Relaxed structures: W4S3Te5

The amount of Sb in W4S3Te5 was varied, by putting it in place of one Te atom (site 2 of 5) in cells of 24 and 12 atoms. In each cell the atoms and the lattice relaxed.

Sb substituting for Te (site 2 of 5) in W4S3Te5 (Cm), 10% Sb, relaxed in rev-vdW-DF2 (VASP):
24
Lattice="-1.1976 3.4041 5.7637 1.1969 3.4042 -5.7639 -13.7597 -1.7004 0.1496" pbc="T T T"
W -2.482 3.404 -4.457
S -11.329 1.693 -3.359
S -4.314 3.405 -2.892
Te -8.062 1.71 -2.684
Te -0.964 3.405 -2.195
W -3.05 1.704 -1.699
W -3.05 5.106 -1.699
W -10.334 1.695 -1.143
S -11.928 0.001 -0.475
S -11.922 3.405 -0.465
Te -5.277 1.702 -0.101
Te -5.277 5.106 -0.101
Sb -8.601 0.001 0.23
Te -8.669 3.406 0.204
Te -1.662 1.702 0.651
Te -1.662 5.107 0.651
W -3.676 3.405 1.307
W -10.945 0.001 1.731
W -10.933 3.405 1.741
S -12.527 1.713 2.405
S -5.509 3.405 2.872
Te -9.259 1.697 3.08
Te -2.162 3.405 3.57
W -11.531 1.712 4.621

Sb substituting for Te (site 2 of 5) in W4S3Te5 (Cm), 20% Sb, relaxed in rev-vdW-DF2 (VASP):
12
Lattice="0 3.3927 0 -1.2201 0 5.726 13.8996 -1.6964 -0.1829" pbc="T T T"
Sb 5.243 1.696 0.118
Te 12.224 0 0.466
W 10.198 1.696 1.1
W 2.829 1.696 1.506
S 1.258 0 2.277
S 8.353 1.696 2.647
Te 4.473 0 2.916
Te 11.71 1.696 3.36
W 9.619 0 3.843
W 2.217 0 4.524
S 0.579 1.696 5.09
Te 7.374 0 5.413
